Computed properties of LaPd2Au (R-3m)

LaPd2Au was derived from BaPd2Au (R-3m) by replacing Ba by La.

Method
Our DFT code relaxed the cell in r2SCAN, with our DFT code's soft PAW datasets, plane waves to 500 eV, Gaussian smearing of 0.1 eV. A copy was also relaxed with PBEsol (our DFT code).

Computing times, on virtual CPUs of a shared AMD EPYC server
Method | k-points | One run
r2SCAN (our DFT code) | 11×11×11 | 75 s on 1 CPU
PBEsol (our DFT code) | 11×11×11 | 48 s on 1 CPU
SCAN (GPAW) | 11×11×11 | not given
HSE06 (our DFT code) | 9×9×9 | 41 s on 8 CPUs
One run is the wall time to compute the 4-atom cell from scratch, at fixed geometry with those k-points, plus any analysis of its bands, orbitals and charges, which differs between methods.

The plasma energy is the unscreened one, from the bands' slopes on the Fermi surface, which was sampled on a fine grid of its own, and not on the k-mesh. It is not the plasmon's energy, which is shifted by transitions between bands. Among metals that have been measured, Drude fits to optical data mostly come within 10% of such values for simple and noble metals. They are up to about 40% lower for transition metals and their compounds, and lower still for strongly correlated ones. The mean over directions is a root mean square, and can be far from the value in any one direction: here the values in the basal plane and along c differ by a factor of up to 1.6. Spin-orbit coupling can matter with Au: in tests on metals with 5d elements, it lowered the plasma energy by 5% typically and 17% at most. The resistivity is only the part that phonons cause in a perfect, ordered crystal, by the Boltzmann equation with harmonic phonons and no thermal expansion. In tests, half of 74 compounds measured 1.1 to 2 times r2SCAN's value, or 1.2 to 2.1 times PBEsol's, in part from their defects. A quarter measured more, carbides often several times as much, and a few about a third less than was computed. Spin-orbit coupling is left out, and can matter with Au: in tests with Ta, W, Re, Ir and Pt, leaving it out put the resistivity 4 to 36% low. The mean over directions is the inverse of the mean conductivity, and is near a polycrystal's value.

Structure
The crystal is trigonal (R-3m). Its primitive cell in POSCAR format:
LaPd2Au
1.0
-2.3156 4.0107 0
2.3156 4.0107 0
2.3156 -1.3369 -4.5793
Pd La Au
2 1 1
Direct
0.5801 0.2099 0.3702
0.4199 0.7901 0.6298
0 0 0
0 0.5 0.5

Properties
Method | Formation energy (eV/atom) | Volume per atom (Å³) | Resistivity from phonons at 300 K (mean over directions), in μΩ cm | Drude plasma energy (mean over directions), in eV
r2SCAN | −0.738 | 21.26 | 19.4 | 4.92
PBEsol | −0.656 | 20.57 | 19.8 | 4.88

It has no band gap in r2SCAN. It has none in HSE06 either.

Stability
At 0 K, r2SCAN finds no imaginary vibration in a supercell of 256 atoms, though the machine-learned potential PET-OMAD-S finds a vibration that is very soft or unstable.